Relaxed structures: WMoSe2Te2

One point defect at a time was put into WMoSe2Te2: Se vacancy; Te-on-Se antisite. The perfect cell has 24 atoms. Its lattice was held, and the atoms relaxed.

WMoSe2Te2 (P-6m2), relaxed in rev-vdW-DF2 (VASP):
{"group": "P-6m2", "cell": {"a": 3.418, "c": 13.547}, "sites": [["Mo", "1d", "1/3", "2/3", 0.5], ["Se", "2i", "2/3", "1/3", 0.379], ["Te", "2h", "1/3", "2/3", 0.1381], ["W", "1e", "2/3", "1/3", 0]]}

A neutral Se vacancy in WMoSe2Te2 (P-6m2), 24-atom cell, relaxed in rev-vdW-DF2 (VASP):
{"group": "P3m1", "cell": {"a": 6.836, "c": 13.547}, "sites": [["Mo", "1c", "2/3", "1/3", 0.5], ["Mo", "3d", 0.1648, 0.3296, 0.5005], ["Se", "1a", 0, 0, 0.3819], ["Se", "3d", 0.0057, 0.5029, 0.3796], ["Se", "3d", 0.5011, 0.0021, 0.6207], ["Te", "1c", "2/3", "1/3", 0.1371], ["Te", "1c", "2/3", "1/3", 0.8615], ["Te", "3d", 0.1664, 0.3327, 0.861], ["Te", "3d", 0.1667, 0.3334, 0.1376], ["W", "1a", 0, 0, 0.9995], ["W", "3d", 0.0007, 0.5003, 0.9992]]}

A neutral Te-on-Se antisite in WMoSe2Te2 (P-6m2), 24-atom cell, relaxed in rev-vdW-DF2 (VASP):
{"group": "P3m1", "cell": {"a": 6.836, "c": 13.547}, "sites": [["Mo", "1c", "2/3", "1/3", 0.4971], ["Mo", "3d", 0.1693, 0.3386, 0.4965], ["Se", "1a", 0, 0, 0.3784], ["Se", "3d", 0.0002, 0.5001, 0.6181], ["Se", "3d", 0.5007, 0.0014, 0.3752], ["Te", "1a", 0, 0, 0.6329], ["Te", "1c", "2/3", "1/3", 0.1404], ["Te", "1c", "2/3", "1/3", 0.863], ["Te", "3d", 0.1665, 0.333, 0.1397], ["Te", "3d", 0.1674, 0.3348, 0.8642], ["W", "1a", 0, 0, 0.0013], ["W", "3d", 0.5007, 0.0013, 0.002]]}
